Relaxed structures: InGa2PSb2

Films of InGa2PSb2 with (010) faces were cut to different thicknesses. Each has the bulk's composition, and bare surfaces. Indices refer to the conventional cell of the ordered crystal (Imm2). On the tetragonal axes of the simpler crystal in which Ga and In aren't told apart, (010) is of the type {100}. The in-plane lattice was held at the bulk's, and all atoms relaxed.

The (010) surface of InGa2PSb2 (Imm2), 4.3 Å film, relaxed in PBEsol (VASP):
12
Lattice="18.0982 0 0 0 4.2455 0 0 0 15.1404" pbc="T T F"
Sb 16.798 0 5.35
Sb 9.88 0 6.235
In 15.403 2.123 6.415
Ga 12.318 0 7.151
P 4.271 0 7.402
Ga 0.15 0 7.515
Ga 9.199 2.123 7.625
P 13.32 2.123 7.739
Ga 3.268 2.123 7.989
In 6.354 0 8.725
Sb 0.831 2.123 8.905
Sb 7.749 2.123 9.79

The (010) surface of InGa2PSb2 (Imm2), 6.4 Å film, relaxed in PBEsol (VASP):
18
Lattice="18.0982 0 0 0 4.2455 0 0 0 17.2808" pbc="T T F"
Sb 10.796 0 6.21
Sb 16.688 0 6.153
P 4.357 0 6.366
Ga 3.306 2.123 6.94
In 15.089 2.123 6.922
Ga 9.462 2.123 6.977
In 5.524 0 8.64
Ga 11.921 0 8.64
Ga 17.69 0 8.64
Sb 1.264 2.123 8.64
Sb 7.421 2.123 8.64
P 13.238 2.123 8.64
Ga 3.306 2.123 10.341
Ga 9.462 2.123 10.304
In 15.089 2.123 10.358
P 4.357 0 10.915
Sb 10.796 0 11.071
Sb 16.688 0 11.128

The (010) surface of InGa2PSb2 (Imm2), 8.6 Å film, relaxed in PBEsol (VASP):
24
Lattice="18.0982 0 0 0 4.2455 0 0 0 19.4213" pbc="T T F"
Sb 16.434 0 6.114
P 4.462 0 6.215
Sb 10.892 0 6.336
Ga 3.425 2.123 6.816
Ga 9.567 2.123 7.099
In 15.058 2.123 7.213
Ga 17.897 0 8.332
In 5.756 0 8.41
Sb 1.377 2.123 8.475
Sb 7.53 2.123 8.739
Ga 11.995 0 8.773
P 13.245 2.123 8.947
P 4.195 0 10.475
Ga 2.946 2.123 10.648
Sb 16.579 0 10.682
Sb 10.426 0 10.946
In 14.805 2.123 11.011
Ga 8.848 2.123 11.09
In 6.009 0 12.208
Ga 0.517 0 12.322
Ga 12.474 0 12.605
Sb 1.843 2.123 13.085
P 13.511 2.123 13.207
Sb 7.385 2.123 13.307
